Relaxed structures: Pt3Se4S2

Biaxial strain was applied to Pt3Se4S2 in the (0001) plane. Positive strain is tensile. The atoms and the rest of the lattice relaxed, so that the only stress is the imposed one.

Pt3Se4S2 (R3), -2% biaxial strain in the (0001) plane, relaxed in PBE+D3(BJ):
{"group": "R3", "cell": {"a": 6.292, "c": 14.827}, "sites": [["Pt", "9b", 0.005, 0.6711, 0.3313], ["S", "3a", 0, 0, 0.25], ["S", "3a", 0, 0, 0.5823], ["Se", "3a", 0, 0, 0.9078], ["Se", "9b", 0.0011, 0.3295, 0.0887]]}

Pt3Se4S2 (R3), -1% biaxial strain in the (0001) plane, relaxed in PBE+D3(BJ):
{"group": "R3", "cell": {"a": 6.357, "c": 14.567}, "sites": [["Pt", "9b", 0.005, 0.6711, 0.3313], ["S", "3a", 0, 0, 0.2498], ["S", "3a", 0, 0, 0.5822], ["Se", "3a", 0, 0, 0.9078], ["Se", "9b", 0.001, 0.3295, 0.0888]]}

Pt3Se4S2 (R3), +1% biaxial strain in the (0001) plane, relaxed in PBE+D3(BJ):
{"group": "R3", "cell": {"a": 6.485, "c": 14.134}, "sites": [["Pt", "9b", 0.005, 0.6711, 0.3313], ["S", "3a", 0, 0, 0.2499], ["S", "3a", 0, 0, 0.5824], ["Se", "3a", 0, 0, 0.9081], ["Se", "9b", 0.0009, 0.3296, 0.0886]]}

Pt3Se4S2 (R3), +2% biaxial strain in the (0001) plane, relaxed in PBE+D3(BJ):
{"group": "R3", "cell": {"a": 6.549, "c": 13.946}, "sites": [["Pt", "9b", 0.0049, 0.6711, 0.6646], ["S", "3a", 0, 0, 0.5835], ["S", "3a", 0, 0, 0.916], ["Se", "3a", 0, 0, 0.2417], ["Se", "9b", 0.0008, 0.3296, 0.4217]]}

Pt3Se4S2 (R3), +2% biaxial strain in the (0001) plane, other dimensions held, relaxed in PBE+D3(BJ):
{"group": "R3", "cell": {"a": 6.549, "c": 14.339}, "sites": [["Pt", "9b", 0.0048, 0.671, 0.6647], ["S", "3a", 0, 0, 0.5854], ["S", "3a", 0, 0, 0.918], ["Se", "3a", 0, 0, 0.2433], ["Se", "9b", 0.0006, 0.3295, 0.4198]]}
